Relaxed structures: ScSbSe3

In ScSbSe3, a fraction x of the Sc atoms was replaced by In. Every composition used one cell of 10 atoms with 2 of these sites, and the atoms and the lattice relaxed.

ScInSb2Se6 (Pm), relaxed in rVV10 (our DFT code):
{"group": "Pm", "cell": {"a": 7.081, "b": 4.01, "c": 9.658, "beta": 90.87}, "sites": [["In", "1b", 0.0847, 0.5, 0.3067], ["Sb", "1a", 0.586, 0, 0.3035], ["Sb", "1b", 0.4172, 0.5, 0.7], ["Sc", "1a", 0.9206, 0, 0.6879], ["Se", "1a", 0.2168, 0, 0.496], ["Se", "1a", 0.5983, 0, 0.8477], ["Se", "1a", 0.91, 0, 0.1537], ["Se", "1b", 0.081, 0.5, 0.8395], ["Se", "1b", 0.4153, 0.5, 0.1477], ["Se", "1b", 0.7702, 0.5, 0.5173]]}

ScInSb2Se6 (Pm), relaxed in HSE06+D3(BJ) (VASP):
{"group": "Pm", "cell": {"a": 6.853, "b": 3.876, "c": 9.383, "beta": 90.59}, "sites": [["In", "1b", 0.0826, 0.5, 0.3096], ["Sb", "1a", 0.5865, 0, 0.3033], ["Sb", "1b", 0.4143, 0.5, 0.6978], ["Sc", "1a", 0.9209, 0, 0.6871], ["Se", "1a", 0.2207, 0, 0.4951], ["Se", "1a", 0.5926, 0, 0.8474], ["Se", "1a", 0.9114, 0, 0.1541], ["Se", "1b", 0.0847, 0.5, 0.8431], ["Se", "1b", 0.4156, 0.5, 0.1482], ["Se", "1b", 0.7706, 0.5, 0.5143]]}

ScInSb2Se6 (Pm), relaxed in LDA (CP2K):
{"group": "Pm", "cell": {"a": 6.875, "b": 3.897, "c": 9.393, "beta": 91.04}, "sites": [["In", "1b", 0.0834, 0.5, 0.3054], ["Sb", "1a", 0.5838, 0, 0.3077], ["Sb", "1b", 0.4179, 0.5, 0.6953], ["Sc", "1a", 0.9217, 0, 0.6897], ["Se", "1a", 0.2178, 0, 0.4965], ["Se", "1a", 0.5996, 0, 0.8475], ["Se", "1a", 0.9072, 0, 0.1534], ["Se", "1b", 0.0838, 0.5, 0.8411], ["Se", "1b", 0.4135, 0.5, 0.1475], ["Se", "1b", 0.7713, 0.5, 0.5159]]}

InSbSe3 (P21/m), relaxed in rVV10 (our DFT code):
{"group": "P2_1/m", "cell": {"a": 7.048, "b": 4.073, "c": 9.659, "beta": 90.69}, "sites": [["In", "2e", 0.0806, 0.75, 0.3083], ["Sb", "2e", 0.4147, 0.75, 0.6987], ["Se", "2e", 0.0854, 0.75, 0.848], ["Se", "2e", 0.2298, 0.25, 0.4933], ["Se", "2e", 0.4147, 0.75, 0.1477]]}

InSbSe3 (P21/m), relaxed in HSE06+D3(BJ) (VASP):
{"group": "P2_1/m", "cell": {"a": 6.797, "b": 3.919, "c": 9.405, "beta": 90.75}, "sites": [["In", "2e", 0.0823, 0.75, 0.3103], ["Sb", "2e", 0.4113, 0.75, 0.6976], ["Se", "2e", 0.0835, 0.75, 0.8477], ["Se", "2e", 0.2307, 0.25, 0.4923], ["Se", "2e", 0.4173, 0.75, 0.1487]]}
